Crystal record: Ti4HfRu (P4/mmm)

Ti4HfRu was built from Sc4HfRu (P4/mmm) by replacing Sc by Ti.

How was it computed?
r2SCAN: meta-GGA DFT (our DFT code), gave the structure
HSE06: hybrid DFT (our DFT code), relaxed for itself

Computing times, on virtual CPUs of a shared AMD EPYC server
Method | k-points | One run
r2SCAN (our DFT code) | 13×13×3 | 32 s on 1 CPU
r2SCAN+rVV10 (our DFT code) | 13×13×3 | 22 s on 1 CPU
TM (VASP) | 13×13×3 | not given
HSE06 (our DFT code) | 11×11×3 | 30 s on 6 CPUs
One run is the wall time to compute the 6-atom cell from scratch, at fixed geometry with those k-points, plus any analysis of its bands, orbitals and charges, which differs between methods.

The plasma energy is the unscreened one, from the bands' slopes on the Fermi surface, which was sampled on a fine grid of its own, and not on the k-mesh. It is not the plasmon's energy, which is shifted by transitions between bands. Among metals that have been measured, Drude fits to optical data mostly come within 10% of such values for simple and noble metals. They are up to about 40% lower for transition metals and their compounds, and lower still for strongly correlated ones. The mean over directions is a root mean square, and can be far from the value in any one direction: here the values in the basal plane and along c differ by a factor of up to 1.6. Spin-orbit coupling can matter with Hf: in tests on metals with 5d elements, it lowered the plasma energy by 5% typically and 17% at most. The resistivity is only the part that phonons cause in a perfect, ordered crystal, by the Boltzmann equation with harmonic phonons and no thermal expansion. In tests, half of 74 compounds measured 1.1 to 2 times r2SCAN's value, or 1.2 to 2.1 times PBEsol's, in part from their defects. A quarter measured more, carbides often several times as much, and a few about a third less than was computed. Spin-orbit coupling is left out, and can matter with Hf: in tests with Ta, W, Re, Ir and Pt, leaving it out put the resistivity 4 to 36% low. With a mean free path under about 3 nm a real metal's resistivity begins to saturate. That is left out, and may be why PBEsol puts titanium's and vanadium's about 25% high. Vanadium's is 60% high in r2SCAN, which makes its coupling too strong. The mean over directions is the inverse of the mean conductivity, and is near a polycrystal's value. HSE06 tends to make a metal's bands too wide and its moments too large, so a GGA is often nearer to measurement.

Where are the atoms?
The crystal is tetragonal (P4/mmm). Its primitive cell in JSON:
{"lattice_angstrom": [[3.0652, 0.0, 0.0], [0.0, 3.0652, 0.0], [0.0, 0.0, 10.9289]], "species": ["Ti", "Ti", "Ti", "Ti", "Ru", "Hf"], "fractional": [[0.0, 0.0, 0.3614], [0.0, 0.0, 0.6386], [0.5, 0.5, 0.193], [0.5, 0.5, 0.807], [0.5, 0.5, 0.5], [0.0, 0.0, 0.0]]}

What is known of its stability?
At 0 K, r2SCAN finds no imaginary vibration in a supercell of 192 atoms.

What does the calculation predict?
Property | r2SCAN | HSE06
Formation energy (eV/atom) | −0.237 | −0.260
Volume per atom (Å³) | 17.11 | 17.12
Resistivity from phonons at 300 K (mean over directions), in μΩ cm | 43.4 | n/a
Drude plasma energy (mean over directions), in eV | 4.24 | n/a

It has no band gap in r2SCAN, and the states at the Fermi level are mainly Ti d. It has none in HSE06 either.